Relaxed structures: PdSeS

Films of PdSeS with (010) faces were cut to different thicknesses. Each has the bulk's composition, and bare surfaces. Indices refer to the conventional cell of the ordered crystal (Pca21). The in-plane lattice was held at the bulk's, and all atoms relaxed.

The (010) surface of PdSeS (Pca21), 5.7 Å film, relaxed in PBEsol (VASP):
12
Lattice="7.3374 0 0 0 5.7194 0 0 0 17.0659" pbc="T T F"
Se 6.504 3.459 6.551
Se 2.835 5.12 6.551
Pd 3.951 2.994 7.173
Pd 0.282 5.585 7.173
S 4.22 0.704 7.639
S 0.551 2.156 7.639
S 4.22 3.564 9.427
S 0.551 5.015 9.427
Pd 3.951 0.134 9.893
Pd 0.282 2.725 9.893
Se 6.504 0.6 10.515
Se 2.835 2.26 10.515

The (010) surface of PdSeS (Pca21), 11.4 Å film, relaxed in PBEsol (VASP):
24
Lattice="7.3374 0 0 0 5.7194 0 0 0 22.7675" pbc="T T F"
Se 6.472 3.805 6.656
Se 2.803 4.774 6.656
S 4.132 0.528 7.642
S 0.463 2.332 7.642
Pd 6.501 0.199 7.835
Pd 2.832 2.66 7.835
S 4.644 3.309 9.187
S 0.975 5.27 9.187
Pd 0.458 3.102 9.876
Pd 4.127 5.477 9.876
Se 7.144 0.867 10.626
Se 3.475 1.992 10.626
Se 7.144 3.727 12.141
Se 3.475 4.852 12.141
Pd 0.458 0.243 12.892
Pd 4.127 2.617 12.892
S 4.644 0.449 13.581
S 0.975 2.41 13.581
Pd 6.501 3.059 14.932
Pd 2.832 5.52 14.932
S 4.132 3.387 15.125
S 0.463 5.192 15.125
Se 6.472 0.946 16.112
Se 2.803 1.914 16.112

The (010) surface of PdSeS (Pca21), 17.1 Å film, relaxed in PBEsol (VASP):
36
Lattice="7.3374 0 0 0 5.7194 0 0 0 28.4691" pbc="T T F"
Se 6.271 3.782 6.685
Se 2.602 4.798 6.685
S 3.925 0.554 7.688
S 0.256 2.306 7.688
Pd 6.281 0.163 7.891
Pd 2.613 2.696 7.891
S 4.437 3.374 9.219
S 0.768 5.206 9.219
Pd 0.246 3.042 9.922
Pd 3.915 5.537 9.922
Se 6.95 0.789 10.672
Se 3.281 2.07 10.672
Se 7.048 3.615 12.233
Se 3.38 4.964 12.233
Pd 0.454 0.123 12.88
Pd 4.123 2.737 12.88
S 4.743 0.574 13.436
S 1.074 2.285 13.436
S 4.743 3.434 15.033
S 1.074 5.145 15.033
Pd 0.454 2.983 15.589
Pd 4.123 5.596 15.589
Se 7.048 0.755 16.237
Se 3.38 2.105 16.237
Se 6.95 3.649 17.797
Se 3.281 4.93 17.797
Pd 0.246 0.182 18.547
Pd 3.915 2.677 18.547
S 4.437 0.514 19.25
S 0.768 2.346 19.25
Pd 6.281 3.023 20.578
Pd 2.613 5.556 20.578
S 3.925 3.413 20.781
S 0.256 5.166 20.781
Se 6.271 0.922 21.784
Se 2.602 1.938 21.784
